Relaxed structures: ScInAlN3

In ScInAlN3, a fraction x of the Al atoms was replaced by Ga. Every composition used one cell of 12 atoms with 2 of these sites, and the atoms and the lattice relaxed.

Sc2In2AlGaN6 (Cm), relaxed in PBEsol (VASP):
{"group": "Cm", "cell": {"a": 17.83, "b": 3.388, "c": 5.323, "beta": 90.22}, "sites": [["Al", "2a", 0.1142, 0, 0.498], ["Ga", "2a", 0.2206, 0, 0.9974], ["In", "2a", 0.0629, 0.5, 0.9968], ["In", "2a", 0.4479, 0, 0.497], ["N", "2a", 0.0664, 0.5, 0.4059], ["N", "2a", 0.1205, 0, 0.8522], ["N", "2a", 0.2124, 0, 0.3654], ["N", "2a", 0.2715, 0.5, 0.8904], ["N", "2a", 0.3821, 0.5, 0.3876], ["N", "2a", 0.4459, 0, 0.904], ["Sc", "2a", 0.2695, 0.5, 0.4899], ["Sc", "2a", 0.3859, 0.5, 0.9953]]}

ScInGaN3 (Cm), relaxed in PBEsol (VASP):
{"group": "Cm", "cell": {"a": 17.85, "b": 3.403, "c": 5.371, "beta": 90.14}, "sites": [["Ga", "2a", 0.1146, 0, 0.4992], ["Ga", "2a", 0.2215, 0, 0.9976], ["In", "2a", 0.062, 0.5, 0.9972], ["In", "2a", 0.4466, 0, 0.4988], ["N", "2a", 0.0638, 0.5, 0.4009], ["N", "2a", 0.1206, 0, 0.8604], ["N", "2a", 0.2153, 0, 0.3624], ["N", "2a", 0.2719, 0.5, 0.8885], ["N", "2a", 0.3822, 0.5, 0.3851], ["N", "2a", 0.4452, 0, 0.9018], ["Sc", "2a", 0.2704, 0.5, 0.4916], ["Sc", "2a", 0.3859, 0.5, 0.9964]]}
